Crystal record: LiCN4H2O (P-1)

The starting structure is a calculated one from the Materials Cloud three-dimensional crystals database, as copied in the data set Massive Atomic Diversity.

The geometry is from HSE06+D3 (VASP, 520 eV cutoff) under symmetry constraints. Single-point runs followed with mBEEF (VASP). Values from r2SCAN+D3(BJ) (our DFT code) follow a separate relaxation.

Computing times, on virtual CPUs of a shared Intel Xeon server
Method | k-points | One run
HSE06+D3 (VASP) | 4×2×2 | not given
r2SCAN+D3(BJ) (our DFT code) | 6×3×3 | 87 s on 1 CPU
mBEEF (VASP) | 6×3×3 | not given
r2SCAN+D4 (our DFT code) | 6×3×3 | 74 s on 1 CPU
HSE12 (VASP) | 3×2×2 | not given
One run is the wall time to compute the 18-atom cell from scratch, at fixed geometry with those k-points, plus any analysis of its bands, orbitals and charges, which differs between methods. Semilocal runs correct the energies, forces and stresses of HSE06+D3 (VASP) for a coarse k-mesh, and a single run's time leaves them out.

The formation energy's elemental references include diamond-cubic C. HSE06+D3 (VASP): In tests on layered crystals, this functional mostly had a layer's own lattice within 1%, but put the layers 2 to 3% too far apart. mBEEF is a meta-GGA that was fitted to molecules, solids and adsorption together. mBEEF typically makes a semiconductor's gap 0.5 eV too narrow. The HSE06+D3 k-mesh is coarse, which can put its gap about 0.1 eV off.

Property | Method and value
Band gap (eV) | HSE06+D3 gives 5.63, r2SCAN+D3(BJ) gives 4.62, mBEEF gives 4.68
Formation energy (eV/atom) | r2SCAN+D3(BJ) gives −0.479
Volume per atom (Å³) | HSE06+D3 gives 9.91, r2SCAN+D3(BJ) gives 9.84

In HSE06+D3 the gap is indirect. The machine-learned potential MACE-MPA-0+D3(BJ) has no result, as it relaxes the crystal to another structure.

At 0 K, rVV10 in our DFT code finds no imaginary vibration at the zone centre.

The crystal is triclinic (P-1). Its primitive cell in extended XYZ format, in Å:
18
Lattice="3.3646 -0.0269 -0.03 1.2817 7.196 0.0089 0.5426 0.8246 7.3514" pbc="T T T"
H 2.84 6.33 7.134
H 2.349 1.664 0.196
H 2.029 2.723 1.332
H 3.16 5.271 5.999
Li 0.54 1.188 2.069
Li 4.649 6.805 5.262
C 1.133 4.522 3.218
C 4.056 3.472 4.113
N 1.227 5.821 3.505
N 3.962 2.173 3.826
N 1.651 6.387 2.383
N 3.538 1.607 4.947
N 1.5 4.291 1.957
N 3.689 3.703 5.373
N 1.814 5.477 1.468
N 3.375 2.516 5.863
O 2.978 6.232 6.158
O 2.211 1.762 1.172